Crystal record: ZnIn2Se4 (Ama2)

ZnIn2Se4 was built from ZnIn2Se4 (I-4) by rearranging the Zn and In atoms into a pattern of space group Ama2.

Structure relaxed by PBEsol in the program VASP. Also run on that structure: the hybrid r2SCAN0 (VASP). Relaxed separately: the machine-learned potential SevenNet-0+D3(BJ).

Computing times, on virtual CPUs of a shared server
Method | k-points | One run
PBEsol (VASP) | 4×4×3 | 3.8 min on 1 CPU
r2SCAN (VASP) | 4×4×3 | 6.4 min on 4 CPUs
r2SCAN0 (VASP) | 2×2×2 | 3 min on 8 CPUs
SevenNet-0+D3(BJ) | n/a | under 1 s on 1 CPU
One run is the wall time to compute the 14-atom cell from scratch, at fixed geometry with those k-points, plus any analysis of its bands, orbitals and charges, which differs between methods.

Property | Method and value
Band gap (eV) | PBEsol gives 0.70, r2SCAN0 gives 2.67
Formation energy (eV/atom) | PBEsol gives −0.548, SevenNet-0+D3(BJ) gives −0.574
Volume per atom (Å³) | PBEsol gives 26.56, SevenNet-0+D3(BJ) gives 26.78
Bulk modulus (GPa) | SevenNet-0+D3(BJ) gives 36

In PBEsol the gap is direct in this ordered cell; the valence edge is mainly Se p; the conduction edge is mainly In s, Se p and Se s.

The measured band gap is 1.82 eV at 293 K (Park, 2010; the middle of 3 reports; on samples of about this composition whose sites are disordered), while r2SCAN0 gives 2.67 eV.

At 0 K, SevenNet-0+D3(BJ) finds no imaginary vibration at the zone centre. In PBEsol another ordering, of space group C2, lies 11 meV/atom lower.

The crystal is orthorhombic (Ama2). Its primitive cell in POSCAR format:
ZnIn2Se4
1.0
-2.8396 -2.8396 -5.7529
-2.8396 -2.8396 5.7529
-5.6895 5.6895 0
Zn In Se
2 4 8
Direct
0.0039 0.9961 0
0.0039 0.9961 0.5
0.4969 0.5031 0.5
0.4969 0.5031 0
0.4882 0.9897 0.75
0.0103 0.5118 0.25
0.6108 0.3282 0.25
0.0986 0.8515 0.75
0.6718 0.3892 0.75
0.1485 0.9014 0.25
0.6291 0.8941 0.0261
0.1059 0.3709 0.5261
0.1059 0.3709 0.9739
0.6291 0.8941 0.4739